Trigonal In3GaAl2P6 from first principles

The starting structure is that of InP (F-43m), with 1/3 of the In replaced by Al and 1/6 of the In replaced by Ga in one ordered arrangement.

The geometry is from PBEsol (VASP, 450 eV cutoff) under symmetry constraints. Single-point runs followed with the hybrid HSE06@PBE (GPAW). Values from the machine-learned potential PET-OMat-S+D3(BJ) follow a separate relaxation.

Computing times, on virtual CPUs of a shared server
Method | k-points | One run
PBEsol (VASP) | 8×8×2 | not given
r2SCAN (GPAW) | 8×8×2 | 11 min on 6 CPUs
HSE06@PBE (GPAW) | 4×4×1 | 79 s on 2 CPUs
PET-OMat-S+D3(BJ) | n/a | under 1 s on 1 CPU
One run is the wall time to compute the 12-atom cell from scratch, at fixed geometry with those k-points, plus any analysis of its bands, orbitals and charges, which differs between methods.

The formation energy's elemental references include orthorhombic P.

Property | Method and value
Band gap (eV) | PBEsol gives 0.80, HSE06@PBE gives 1.62
Formation energy (eV/atom) | PBEsol gives −0.329, PET-OMat-S+D3(BJ) gives −0.322
Volume per atom (Å³) | PBEsol gives 22.81, PET-OMat-S+D3(BJ) gives 22.79
Bulk modulus (GPa) | PBEsol gives 75, PET-OMat-S+D3(BJ) gives 74

In PBEsol the gap is direct; the valence edge is mainly P p; the conduction edge is mainly Ga s and P s.

At 0 K, PBEsol finds no imaginary vibration at the zone centre.

The crystal is trigonal, P3m1 (No. 156), with a = 4.005 Å, c = 19.701 Å. Its sites are Al 1a (0, 0, 0), 1c (2/3, 1/3, 0.1571); P 1a (0, 0, 0.1205), 1c (2/3, 1/3, 0.2766), 1b (1/3, 2/3, 0.4527), 1a (0, 0, 0.6289), 1c (2/3, 1/3, 0.8060), 1b (1/3, 2/3, 0.9632); Ga 1b (1/3, 2/3, 0.8430); In 1b (1/3, 2/3, 0.3245), 1a (0, 0, 0.5006), 1c (2/3, 1/3, 0.6769).